Relaxed structures: CdZn5Te6

In CdZn5Te6, every Te atom was replaced by S or Se. Each began in the structure of CdZn5Te6, and the atoms and the lattice relaxed within its symmetry.

CdZn5Te6 (P-4m2), relaxed in r2SCAN (our DFT code):
{"group": "P-4m2", "cell": {"a": 4.367, "c": 18.631}, "sites": [["Cd", "1a", 0, 0, 0], ["Te", "2g", 0, 0.5, 0.2567], ["Te", "2g", 0, 0.5, 0.5811], ["Te", "2g", 0, 0.5, 0.9051], ["Zn", "1c", 0.5, 0.5, 0.5], ["Zn", "2e", 0, 0, 0.3378], ["Zn", "2f", 0.5, 0.5, 0.1755]]}

CdZn5Te6 (P-4m2), relaxed in PBEsol (our DFT code):
{"group": "P-4m2", "cell": {"a": 4.333, "c": 18.459}, "sites": [["Cd", "1a", 0, 0, 0], ["Te", "2g", 0, 0.5, 0.2565], ["Te", "2g", 0, 0.5, 0.5812], ["Te", "2g", 0, 0.5, 0.9054], ["Zn", "1c", 0.5, 0.5, 0.5], ["Zn", "2e", 0, 0, 0.3377], ["Zn", "2f", 0.5, 0.5, 0.1753]]}

CdZn5Te6 (P-4m2), relaxed in AM05 (SIESTA):
{"group": "P-4m2", "cell": {"a": 4.404, "c": 18.703}, "sites": [["Cd", "1a", 0, 0, 0], ["Te", "2g", 0, 0.5, 0.2557], ["Te", "2g", 0, 0.5, 0.5814], ["Te", "2g", 0, 0.5, 0.9066], ["Zn", "1c", 0.5, 0.5, 0.5], ["Zn", "2e", 0, 0, 0.3372], ["Zn", "2f", 0.5, 0.5, 0.1742]]}

CdZn5S6 (P-4m2), relaxed in r2SCAN (our DFT code):
{"group": "P-4m2", "cell": {"a": 3.854, "c": 16.518}, "sites": [["Cd", "1a", 0, 0, 0], ["S", "2g", 0, 0.5, 0.2587], ["S", "2g", 0, 0.5, 0.5804], ["S", "2g", 0, 0.5, 0.9018], ["Zn", "1c", 0.5, 0.5, 0.5], ["Zn", "2e", 0, 0, 0.3391], ["Zn", "2f", 0.5, 0.5, 0.1782]]}

CdZn5S6 (P-4m2), relaxed in PBEsol (our DFT code):
{"group": "P-4m2", "cell": {"a": 3.83, "c": 16.399}, "sites": [["Cd", "1a", 0, 0, 0], ["S", "2g", 0, 0.5, 0.2584], ["S", "2g", 0, 0.5, 0.5805], ["S", "2g", 0, 0.5, 0.9022], ["Zn", "1c", 0.5, 0.5, 0.5], ["Zn", "2e", 0, 0, 0.3389], ["Zn", "2f", 0.5, 0.5, 0.1778]]}

CdZn5Se6 (P-4m2), relaxed in r2SCAN (our DFT code):
{"group": "P-4m2", "cell": {"a": 4.049, "c": 17.325}, "sites": [["Cd", "1a", 0, 0, 0], ["Se", "2g", 0, 0.5, 0.2579], ["Se", "2g", 0, 0.5, 0.5807], ["Se", "2g", 0, 0.5, 0.9031], ["Zn", "1c", 0.5, 0.5, 0.5], ["Zn", "2e", 0, 0, 0.3386], ["Zn", "2f", 0.5, 0.5, 0.1771]]}

CdZn5Se6 (P-4m2), relaxed in PBEsol (our DFT code):
{"group": "P-4m2", "cell": {"a": 4.026, "c": 17.207}, "sites": [["Cd", "1a", 0, 0, 0], ["Se", "2g", 0, 0.5, 0.2576], ["Se", "2g", 0, 0.5, 0.5808], ["Se", "2g", 0, 0.5, 0.9035], ["Zn", "1c", 0.5, 0.5, 0.5], ["Zn", "2e", 0, 0, 0.3384], ["Zn", "2f", 0.5, 0.5, 0.1767]]}

CdZn5Se6 (P-4m2), relaxed in AM05 (SIESTA):
{"group": "P-4m2", "cell": {"a": 4.08, "c": 17.419}, "sites": [["Cd", "1a", 0, 0, 0], ["Se", "2g", 0, 0.5, 0.2573], ["Se", "2g", 0, 0.5, 0.5809], ["Se", "2g", 0, 0.5, 0.9044], ["Zn", "1c", 0.5, 0.5, 0.5], ["Zn", "2e", 0, 0, 0.3382], ["Zn", "2f", 0.5, 0.5, 0.1763]]}
